Relaxed structures: ZnGeO3

In ZnGeO3, every Ge atom was replaced by Si or Sn. Each began in the structure of ZnGeO3, and the atoms and the lattice relaxed within its symmetry.

ZnSiO3 (R-3), relaxed in PBE (Quantum ESPRESSO):
{"group": "R-3", "cell": {"a": 4.806, "c": 14.01}, "sites": [["O", "18f", 0.0088, 0.3825, 0.4286], ["Si", "6c", 0, 0, 0.1608], ["Zn", "6c", 0, 0, 0.3699]]}

ZnSiO3 (R-3), held on the lattice of ZnGeO3, relaxed in PBE (Quantum ESPRESSO):
{"group": "R-3", "cell": {"a": 5.045, "c": 14.073}, "sites": [["O", "18f", 0.0091, 0.6261, 0.4298], ["Si", "6c", 0, 0, 0.162], ["Zn", "6c", 0, 0, 0.3799]]}
